Computed properties of PbZnSb4O12 (P-31m)

This crystal was derived from BaCaSb4O12 (P-31m; itself made from CaSb2O6 by substitution) by replacing Ba by Pb, then replacing Ca by Zn.

Method
Structure relaxed by PBEsol in the program GPAW. Also run on that structure: the hybrid HSE06@PBE (GPAW) and rSCAN (VASP). Relaxed separately: the machine-learned potential SevenNet-l3i5.

Computing times, on virtual CPUs of a shared server
Method | k-points | One run
PBEsol (GPAW) | 5×5×2 | 3.9 min on 6 CPUs
rSCAN (VASP) | 5×5×2 | not given
HSE06@PBE (GPAW) | 3×3×1 | 2.7 min on 4 CPUs
SevenNet-l3i5 | n/a | 1.1 s on 1 CPU
One run is the wall time to compute the 18-atom cell from scratch, at fixed geometry with those k-points, plus any analysis of its bands, orbitals and charges, which differs between methods.

The HSE06@PBE k-mesh misses a band edge, which was reached by a step of 0.62 eV along the PBEsol bands. Spin-orbit coupling is left out of the properties listed below, though the crystal holds Pb.

Structure
data_PbZnSb4O12
_symmetry_space_group_name_H-M 'P-31m'
_symmetry_Int_Tables_number 162
_cell_length_a 5.253
_cell_length_b 5.253
_cell_length_c 9.819
_cell_angle_alpha 90
_cell_angle_beta 90
_cell_angle_gamma 120
loop_
_atom_site_label
_atom_site_fract_x
_atom_site_fract_y
_atom_site_fract_z
O1 0 0.3457 0.6192
O2 0 0.3834 0.1596
Zn1 0 0 0.5
Sb1 0.3333 0.6667 0.274
Pb1 0 0 0

Zn has 6 O at 2.16 Å; Sb has 6 O at 1.98 to 2.01 Å; Pb has 6 O at 2.55 Å.

Properties
Property | Method and value
Band gap (eV) | PBEsol gives 1.82, HSE06@PBE gives 3.05, rSCAN gives 2.31
Formation energy (eV/atom) | PBEsol gives −1.458, SevenNet-l3i5 gives −1.399
Volume per atom (Å³) | PBEsol gives 13.04, SevenNet-l3i5 gives 13.70
Bulk modulus (GPa) | SevenNet-l3i5 gives 101
Harmonic-mean electron mass (m_e) | PBEsol gives 0.322
Harmonic-mean hole mass (m_e) | PBEsol gives 1.41

In PBEsol the gap is indirect; the valence edge is mainly O p and Pb s; the conduction edge is mainly Sb s, O s and O p.

Stability
At 0 K, SevenNet-l3i5 finds no imaginary vibration in a supercell of 72 atoms.